Relaxed structures: Ag6Al5InO12

In Ag6Al5InO12, every In atom was replaced by Sc or Ga. Each began in the structure of Ag6Al5InO12, and the atoms and the lattice relaxed within its symmetry.

Ag6Al5GaO12 (P-31m), held on the lattice of Ag6Al5InO12, relaxed in PBEsol (VASP):
{"group": "P-31m", "cell": {"a": 5.104, "c": 12.239}, "sites": [["Ag", "6k", 0, 0.3345, 0.249], ["Al", "1a", 0, 0, 0], ["Al", "2c", "1/3", "2/3", 0], ["Al", "2d", "1/3", "2/3", 0.5], ["Ga", "1b", 0, 0, 0.5], ["O", "6k", 0, 0.3332, 0.0774], ["O", "6k", 0, 0.3439, 0.4205]]}
